Y4Si3GeO14 (P21)

Y4Si3GeO14 was derived from Y2Ge2O7 (P43212) by replacing 75% of the Ge by Si in an ordered pattern.

How was it computed?
Our DFT code relaxed the cell in HSE06, with our DFT code's soft PAW datasets, plane waves to 420 eV, Gaussian smearing of 0.02 eV, and energies, forces and stresses corrected to twice the k-points along each axis by r2SCAN's change. A copy was also relaxed with r2SCAN (our DFT code).

Computing times, on virtual CPUs of a shared AMD EPYC server
Method | k-points | One run
HSE06 (our DFT code) | 2×2×1 | 70 s on 2 CPUs
r2SCAN (our DFT code) | 3×3×2 | 2.5 min on 2 CPUs
LAK (VASP) | 3×3×2 | not given
One run is the wall time to compute the 44-atom cell from scratch, at fixed geometry with those k-points, plus any analysis of its bands, orbitals and charges, which differs between methods. Semilocal runs correct the energies, forces and stresses of HSE06 (our DFT code) for a coarse k-mesh, and a single run's time leaves them out.

The HSE06 k-mesh is coarse, which can put its gap about 0.1 eV off.

Where are the atoms?
Monoclinic, P21 (No. 4), with a = 6.657 Å, b = 6.710 Å, c = 12.192 Å, β = 90.1°
O 2a (0.050, 0.857, 0.5772), 2a (0.452, 0.140, 0.0753), 2a (0.385, 0.804, 0.3230), 2a (0.112, 0.188, 0.8291), 2a (0.305, 0.163, 0.4478), 2a (0.804, 0.333, 0.0474), 2a (0.584, 0.454, 0.3002), 2a (0.087, 0.066, 0.1973), 2a (0.067, 0.301, 0.6183), 2a (0.431, 0.681, 0.1246), 2a (0.719, 0.084, 0.2581), 2a (0.682, 0.020, 0.5009), 2a (0.183, 0.473, 0.9980), 2a (0.224, 0.436, 0.2493)
Si 2a (0.155, 0.342, 0.4942), 2a (0.654, 0.153, 0.0017), 2a (0.403, 0.600, 0.2515)
Ge 2a (0.099, 0.402, 0.7505)
Y 2a (0.899, 0.380, 0.2418), 2a (0.397, 0.131, 0.2582), 2a (0.631, 0.346, 0.4934), 2a (0.129, 0.149, 0.0096)

What does the calculation predict?
Method | Band gap (eV) | Formation energy (eV/atom) | Volume per atom (Å³) | Bulk modulus (GPa)
HSE06 | 6.45 | −3.212 | 12.38 | 153
r2SCAN | 5.31 | −3.341 | 12.40 | 155

In HSE06 the gap is indirect.

What is known of its stability?
At 0 K, PBEsol in our DFT code finds no imaginary vibration at the zone centre.